Relaxed structures: CrTe2

In a sheet of CrTe2, every Te atom was replaced by S or Se. Each began in the structure of CrTe2, and the atoms and the in-plane lattice relaxed within its symmetry.

A sheet of CrTe2, spin-polarized, relaxed in PBE:
3
Lattice="3.6968 0 0 -1.8484 3.2015 0 0 0 16.1152" pbc="T T F"
Te 0 2.134 6.397
Cr 0 0 8.058
Te 1.848 1.067 9.718

A sheet of CrS2, spin-polarized, unstable to distortion according to a learned potential, relaxed in PBE:
3
Lattice="3.3075 0 0 -1.6537 2.8644 0 0 0 15.8961" pbc="T T F"
S 0 1.91 6.579
Cr 0 0 7.948
S 1.654 0.955 9.317
